Relaxed structures: PdTe2

In PdTe2, one Te atom in 16 (site 2 of 2) was replaced by Se or Br. All runs used one cell of 24 atoms, in which the atoms and the lattice relaxed.

Se substituting for Te (site 2 of 2) in PdTe2 (Pnma), 1 in 16, relaxed in r2SCAN:
24
Lattice="0.0012 4.0571 5.2675 0.0012 -4.0571 5.2675 14.081 0 0.0033" pbc="T T T"
Te 13.389 1.014 1.326
Se 6.296 1.014 1.421
Te 2.726 -1.012 1.576
Pd 8.782 1.014 2.545
Pd 5.24 -0.996 2.718
Te 11.342 1.014 3.655
Te 0.718 -1.016 3.902
Te 7.747 -1.011 3.997
Te 7.747 3.039 3.997
Te 4.326 1.014 4.23
Te 4.433 -3.043 4.256
Pd 12.255 -1.013 5.18
Pd 12.255 3.041 5.18
Pd 1.851 -3.043 5.311
Pd 1.815 1.014 5.334
Te 9.726 -1.021 6.315
Te 9.726 3.049 6.315
Te 6.341 1.014 6.566
Te 13.368 1.014 6.588
Te 2.727 -1.016 6.844
Pd 8.855 1.014 7.839
Pd 5.241 -1.032 7.986
Te 11.374 1.014 8.942
Te 0.72 -1.013 9.17

Se substituting for Te (site 2 of 2) in PdTe2 (Pnma), 1 in 16, relaxed in PBEsol:
24
Lattice="0.0066 4.0493 5.1263 0.0066 -4.0493 5.1263 13.8643 0 0.0178" pbc="T T T"
Se 6.275 1.012 1.345
Te 13.247 1.012 1.341
Te 2.717 -1.008 1.46
Pd 5.174 -0.992 2.584
Pd 8.632 1.012 2.55
Te 11.132 1.012 3.636
Te 0.647 -1.01 3.752
Te 7.566 -1.017 3.956
Te 4.244 1.012 4.048
Te 7.566 3.041 3.956
Te 4.338 -3.037 4.077
Pd 1.816 -3.037 5.106
Pd 12.076 -1.009 5.109
Pd 1.787 1.012 5.135
Pd 12.076 3.034 5.109
Te 9.614 -1.02 6.234
Te 9.614 3.045 6.234
Te 6.314 1.012 6.351
Te 13.226 1.012 6.472
Te 2.724 -1.017 6.587
Pd 5.181 -1.033 7.71
Pd 8.722 1.012 7.703
Te 11.181 1.012 8.786
Te 0.654 -1.015 8.878

Br substituting for Te (site 2 of 2) in PdTe2 (Pnma), 1 in 16, relaxed in r2SCAN:
24
Lattice="0.035 4.0646 5.3126 0.035 -4.0646 5.3126 14.1385 0 0.0946" pbc="T T T"
Br 6.35 1.016 1.386
Te 13.403 1.016 1.455
Te 2.747 -0.986 1.57
Pd 8.985 1.016 2.683
Pd 5.267 -0.993 2.774
Te 11.454 1.016 3.817
Te 0.734 -0.995 3.959
Te 4.27 -3.048 4.06
Te 7.839 -0.996 4.09
Te 7.839 3.029 4.09
Te 4.388 1.016 4.336
Pd 12.345 -1.02 5.333
Pd 12.345 3.052 5.333
Pd 1.813 -3.048 5.366
Pd 1.861 1.016 5.4
Te 9.812 -1.012 6.449
Te 9.812 3.045 6.449
Te 6.423 1.016 6.71
Te 13.478 1.016 6.722
Te 2.782 -1.047 6.883
Pd 8.959 1.016 7.99
Pd 5.302 -1.039 8.087
Te 11.489 1.016 9.112
Te 0.769 -1.038 9.272

Br substituting for Te (site 2 of 2) in PdTe2 (Pnma), 1 in 16, relaxed in PBEsol:
24
Lattice="0.009 4.0609 5.1523 0.009 -4.0609 5.1523 13.8938 0 0.024" pbc="T T T"
Te 13.248 1.015 1.381
Te 2.727 -0.986 1.454
Pd 5.173 -1.014 2.624
Pd 8.74 1.015 2.566
Te 11.167 1.015 3.697
Te 0.632 -0.988 3.784
Te 4.189 -3.046 3.977
Te 7.608 -0.996 3.961
Te 7.608 3.027 3.961
Te 4.267 1.015 4.088
Pd 1.744 -3.046 5.137
Pd 12.113 -1.01 5.163
Pd 1.808 1.015 5.174
Pd 12.113 3.041 5.163
Te 9.654 -0.998 6.278
Te 9.654 3.029 6.278
Br 6.355 -3.046 6.394
Te 6.322 1.015 6.411
Te 13.282 1.015 6.516
Te 2.736 -1.044 6.606
Pd 5.182 -1.016 7.776
Pd 8.754 1.015 7.763
Te 0.641 -1.043 8.936
Te 11.224 1.015 8.854
